Orthorhombic Ir4Cu3Pd from first principles

This crystal was derived from IrNi (I41/amd) by replacing Ni by Cu, then replacing 25% of the Cu by Pd in an ordered pattern.

How was it computed?
The DFT code relaxed the cell in r2SCAN, with the DFT code's soft PAW datasets, plane waves to 500 eV, Gaussian smearing of 0.1 eV. A copy was also relaxed with the hybrid HSE06 and the machine-learned potential PET-OMat-S.

Computing times, on virtual CPUs of a shared AMD EPYC server
Method | k-points | One run
r2SCAN | 8×8×7 | 2.1 min on 1 CPU
HSE06 | 7×7×6 | 94 s on 6 CPUs
PET-OMat-S | n/a | under 1 s on 1 CPU
One run is the wall time to compute the 8-atom cell from scratch, at fixed geometry with those k-points, plus any analysis of its bands, orbitals and charges, which differs between methods.

HSE06 tends to make a metal's bands too wide and its moments too large, so a GGA is often nearer to measurement. The density of states is a broadened average over interpolated bands, and can be 20% or more from the value at the Fermi level itself.

Where are the atoms?
data_Ir4Cu3Pd
_symmetry_space_group_name_H-M 'C222'
_symmetry_Int_Tables_number 21
_cell_length_a 5.353
_cell_length_b 7.456
_cell_length_c 5.357
_cell_angle_alpha 90
_cell_angle_beta 90
_cell_angle_gamma 90
loop_
_atom_site_label
_atom_site_fract_x
_atom_site_fract_y
_atom_site_fract_z
Pd1 0 0 0.5
Cu1 0 0.5 0
Cu2 0.25 0.25 0.2477
Ir1 0.25 0.75 0.2437
Ir2 0 0.5 0.5
Ir3 0 0 0

What does the calculation predict?
Property | Method and value
Formation energy (eV/atom) | r2SCAN gives 0.129, HSE06 gives 0.161, PET-OMat-S gives 0.129
Volume per atom (Å³) | r2SCAN gives 13.36, HSE06 gives 13.32, PET-OMat-S gives 13.71
Bulk modulus (GPa) | r2SCAN gives 268, HSE06 gives 263, PET-OMat-S gives 240
Density of states within 0.4 eV of E_F (states/eV per atom) | r2SCAN gives 0.86, HSE06 gives 0.56

It has no band gap in r2SCAN, and the states at the Fermi level are mainly Ir d. It has none in HSE06 either.

What is known of its stability?
At 0 K, PBEsol in a DFT program finds no imaginary vibration at the zone centre. In r2SCAN it is unstable against its elements.